Relaxed structures: La6As3TeSe2

In La6As3TeSe2, one Se atom in 6 was replaced by S or Cl. All runs used one cell of 36 atoms, in which the atoms and the lattice relaxed.

La6As3TeSe2 (P-1), relaxed in r2SCAN:
{"group": "P-1", "cell": {"a": 4.384, "b": 8.832, "c": 9.856, "alpha": 76.54, "beta": 77.15, "gamma": 89.96}, "sites": [["As", "1a", 0, 0, 0], ["As", "2i", 0.3344, 0.668, 0.3311], ["La", "2i", 0.1647, 0.0887, 0.6708], ["La", "2i", 0.1731, 0.5798, 0.6538], ["La", "2i", 0.4985, 0.7666, 0.0033], ["Se", "2i", 0.3322, 0.1657, 0.3354], ["Te", "1c", 0, 0.5, 0]]}

La6As3TeSe2 (P-1), relaxed in PBEsol:
{"group": "P-1", "cell": {"a": 4.324, "b": 8.697, "c": 9.706, "alpha": 76.69, "beta": 77.14, "gamma": 89.97}, "sites": [["As", "1a", 0, 0, 0], ["As", "2i", 0.3348, 0.6679, 0.3303], ["La", "2i", 0.1651, 0.0875, 0.6699], ["La", "2i", 0.1728, 0.5812, 0.6544], ["La", "2i", 0.4992, 0.7657, 0.0018], ["Se", "2i", 0.3322, 0.1659, 0.3353], ["Te", "1c", 0, 0.5, 0]]}

S substituting for Se in La6As3TeSe2 (P-1), 1 in 6, relaxed in r2SCAN:
36
Lattice="-2.0877 4.3815 8.5641 -7.4997 2.1858 -8.5629 -9.5883 -6.5688 -0.0034" pbc="T T T"
Se -11.061 -0.007 -7.15
As -14.602 -2.194 -5.726
La -11.684 -2.228 -5.002
Te -8.542 -2.19 -4.282
Te -8.546 2.187 -4.281
La -14.978 -0.006 -3.603
La -5.388 2.191 -3.596
As -12.069 -0.014 -2.855
As -12.068 -4.369 -2.837
La -9.131 -4.376 -1.999
La -9.136 -0.002 -2
La -9.133 4.376 -1.996
Se -15.613 -2.19 -1.42
Se -6.023 0 -1.418
La -2.964 0.001 -0.761
La -12.57 -2.156 -0.729
La -12.569 2.15 -0.733
As -9.593 -2.188 0.002
As -19.156 -0.001 0.002
As -9.593 2.186 0.001
La -6.62 -2.187 0.758
La -16.149 -0.001 0.766
La -6.62 2.188 0.761
S -13.156 -0.001 1.411
Se -3.563 2.192 1.422
La -10.042 -4.38 1.998
La -10.104 -0.001 1.989
La -10.041 4.379 2
As -7.127 0 2.838
As -7.101 4.381 2.844
La -13.773 -2.15 3.565
La -4.204 -0.001 3.598
Te -10.632 -2.189 4.283
La -7.476 2.192 4.965
As -4.568 2.191 5.72
Se -8.111 0.002 7.142

S substituting for Se in La6As3TeSe2 (P-1), 1 in 6, relaxed in PBEsol:
36
Lattice="-2.0431 4.3209 8.4347 -7.3963 2.1558 -8.4474 -9.4412 -6.4793 -0.0166" pbc="T T T"
Se -10.899 -0.007 -7.059
As -14.394 -2.165 -5.661
La -11.502 -2.201 -4.96
Te -8.416 -2.16 -4.23
Te -8.422 2.156 -4.23
La -14.761 -0.007 -3.559
La -5.319 2.161 -3.538
As -11.879 -4.308 -2.81
As -11.878 -0.016 -2.833
La -8.978 -4.317 -1.989
La -8.982 -0.003 -1.99
La -8.979 4.315 -1.986
Se -15.376 -2.162 -1.423
Se -5.933 0 -1.408
La -12.389 -2.125 -0.724
La -2.928 0.002 -0.743
La -12.387 2.118 -0.731
As -9.445 -2.159 -0.011
As -18.858 -0.002 -0.024
As -9.445 2.155 -0.012
La -6.506 -2.158 0.727
La -15.887 -0.002 0.721
La -6.506 2.158 0.73
S -12.95 -0.002 1.373
Se -3.505 2.162 1.399
La -9.901 -4.321 1.962
La -9.966 -0.001 1.953
La -9.899 4.318 1.963
As -7.025 0 2.786
As -6.996 4.321 2.793
La -13.548 -2.119 3.481
La -4.128 -0.002 3.525
Te -10.462 -2.161 4.206
La -7.362 2.161 4.893
As -4.481 2.161 5.628
Se -7.978 0.001 7.022

Cl substituting for Se in La6As3TeSe2 (P-1), 1 in 6, relaxed in r2SCAN:
36
Lattice="-2.1119 4.3834 8.5807 -7.4955 2.1869 -8.5574 -9.6066 -6.5692 0.018" pbc="T T T"
Se -11.067 -0.023 -7.131
As -14.618 -2.197 -5.702
La -11.732 -2.135 -4.891
Te -8.553 2.189 -4.27
La -15.009 -0.005 -3.569
La -5.394 2.192 -3.59
As -12.08 -4.386 -2.836
As -12.093 0.007 -2.802
La -9.139 -4.377 -1.982
La -9.142 -0.005 -1.985
La -9.135 4.384 -1.982
Se -15.629 -2.176 -1.371
Se -6.033 0 -1.408
La -12.563 -2.242 -0.783
La -12.565 2.235 -0.783
La -2.974 0.005 -0.744
As -9.614 -2.186 0.019
As -0.004 -0.001 0
As -9.613 2.187 0.02
La -6.631 -2.194 0.773
La -16.302 0.005 0.793
La -6.629 2.194 0.771
Cl -13.187 0.001 1.444
Se -3.573 2.211 1.433
La -10.068 -4.374 2.019
La -9.993 -0.001 2.025
La -10.068 4.378 2.024
As -7.121 0.003 2.86
As -7.121 4.386 2.859
La -4.216 -0.004 3.604
La -13.839 -2.237 3.69
Te -10.674 -2.176 4.295
Te -10.677 2.18 4.294
La -7.517 2.191 4.991
As -4.592 2.191 5.741
Se -8.135 -0.008 7.186

Cl substituting for Se in La6As3TeSe2 (P-1), 1 in 6, relaxed in PBEsol:
36
Lattice="-2.0626 4.3229 8.4468 -7.3916 2.156 -8.4409 -9.455 -6.4801 0.0007" pbc="T T T"
Se -10.903 -0.02 -7.041
As -14.404 -2.168 -5.641
La -11.542 -2.118 -4.861
Te -8.426 2.158 -4.221
La -14.785 -0.006 -3.531
La -5.324 2.161 -3.532
As -11.887 -4.325 -2.812
As -11.897 0.002 -2.786
La -8.982 -4.318 -1.975
La -8.984 -0.005 -1.978
La -8.978 4.321 -1.975
Se -15.387 -2.151 -1.383
Se -5.94 -0.001 -1.399
La -12.381 -2.202 -0.773
La -12.381 2.195 -0.773
La -2.938 0.004 -0.727
As -9.463 -2.157 0.002
As -9.461 2.156 0.003
As -9.453 6.478 0.006
La -6.514 -2.163 0.738
La -16.014 0.002 0.742
La -6.513 2.162 0.737
Cl -12.972 -0.001 1.403
Se -3.512 2.176 1.408
La -9.92 -4.317 1.978
La -9.864 -0.002 1.982
La -9.92 4.318 1.982
As -7.017 0.003 2.804
As -7.011 4.325 2.804
La -4.135 -0.003 3.529
La -13.602 -2.199 3.588
Te -10.496 -2.149 4.214
Te -10.497 2.151 4.213
La -7.396 2.16 4.914
As -4.501 2.16 5.645
Se -7.997 -0.007 7.057
